Relaxed structures: InGaO3

The amount of Zn in InGaO3 was varied, by putting it in place of one Ga atom in cells of 40 and 20 atoms. In each cell the atoms and the lattice relaxed.

Zn substituting for Ga in InGaO3 (R3c), 12.5% Zn, spin-polarized, relaxed in PBEsol:
{"group": "R3", "cell": {"a": 10.54, "c": 13.849}, "sites": [["Ga", "3a", 0, 0, 0.6454], ["Ga", "9b", 0.0001, 0.5007, 0.1459], ["Ga", "9b", 0.0023, 0.5023, 0.6459], ["In", "3a", 0, 0, 0.3604], ["In", "3a", 0, 0, 0.863], ["In", "9b", 0.0004, 0.4996, 0.8633], ["In", "9b", 0.0013, 0.5004, 0.3633], ["O", "9b", 0.0261, 0.3514, 0.0816], ["O", "9b", 0.0272, 0.1755, 0.5806], ["O", "9b", 0.0272, 0.6764, 0.5792], ["O", "9b", 0.0297, 0.8468, 0.0785], ["O", "9b", 0.1489, 0.6749, 0.0805], ["O", "9b", 0.1494, 0.4727, 0.5809], ["O", "9b", 0.1575, 0.1386, 0.7469], ["O", "9b", 0.1618, 0.0194, 0.2497], ["Zn", "3a", 0, 0, 0.1429]]}

Zn substituting for Ga in InGaO3 (R3c), 25% Zn, spin-polarized, relaxed in PBEsol:
20
Lattice="-2.6364 0 4.5665 2.6364 0 4.5665 2.6364 9.2762 -1.5221" pbc="T T T"
O 1.701 8.121 0.212
O 1.067 1.135 1.363
Zn 2.636 6.653 1.522
O 0.882 5.731 1.787
O 3.743 5.731 2.909
In 0 0.386 3.044
Ga 0 4.328 3.044
In 0 7.363 3.044
O 1.97 8.121 2.987
O 1.712 3.426 3.294
O -1.072 3.426 4.402
O 0.648 5.731 4.437
Ga 2.636 2.017 4.566
In 2.636 5.035 4.566
Ga 2.636 9.007 4.566
O 0.923 1.135 4.809
O 1.602 8.121 5.934
O 1.997 3.426 6.003
In 0 2.735 6.089
O 0.647 1.135 7.527
